Trigonal Hf2RuNb2N5 from first principles

This crystal was modelled from Hf2ZrNb2N5 (R3m; itself made from HfN by substitution) by replacing Zr by Ru.

How was it computed?
We optimised the atoms and lattice with plane-wave PBEsol in VASP, keeping the symmetry. For comparison we relaxed it with the machine-learned potential PET-OMat-S.

Computing times, on virtual CPUs of a shared server
Method | k-points | One run
PBEsol (VASP) | 12×12×12 | 2.8 min on 8 CPUs
r2SCAN (VASP) | 12×12×12 | 7.1 min on 8 CPUs
PET-OMat-S | n/a | under 1 s on 1 CPU
One run is the wall time to compute the 10-atom cell from scratch, at fixed geometry with those k-points, plus any analysis of its bands, orbitals and charges, which differs between methods.

A machine-learned potential finds that this structure, once disturbed, distorts and gains at least 12 meV per atom. The density of states is a broadened average over interpolated bands, and can be 20% or more from the value at the Fermi level itself.

Where are the atoms?
The crystal is trigonal (R3m). Its primitive cell in extended XYZ format, in Å:
10
Lattice="-1.58 -2.7367 0 -1.58 2.7367 0 1.58 0.9122 -12.2846" pbc="T T T"
N 0 0 -11.243
N -1.58 0.912 -8.737
N -1.58 -0.912 -6.112
N 0 0 -3.594
N -1.58 0.912 -1.14
Ru -1.58 0.912 -12.161
Nb 0 0 -7.405
Nb -1.58 -0.912 -2.343
Hf 0 1.824 -9.979
Hf -1.58 0.912 -4.851

What does the calculation predict?
Method | Formation energy (eV/atom) | Volume per atom (Å³) | Bulk modulus (GPa) | Density of states at E_F (states/eV per atom)
PBEsol | −1.215 | 10.62 | n/a | 0.26
PET-OMat-S | −1.021 | 11.04 | 258 | n/a

It has no band gap in PBEsol. With 16×16×16 k-points in place of 12×12×12, PBEsol gives a density of states at E_F of 0.30 states/eV per atom.

What is known of its stability?
At 0 K, PET-OMat-S finds it unstable, with imaginary vibration in a supercell of 40 atoms (down to 191i cm⁻¹).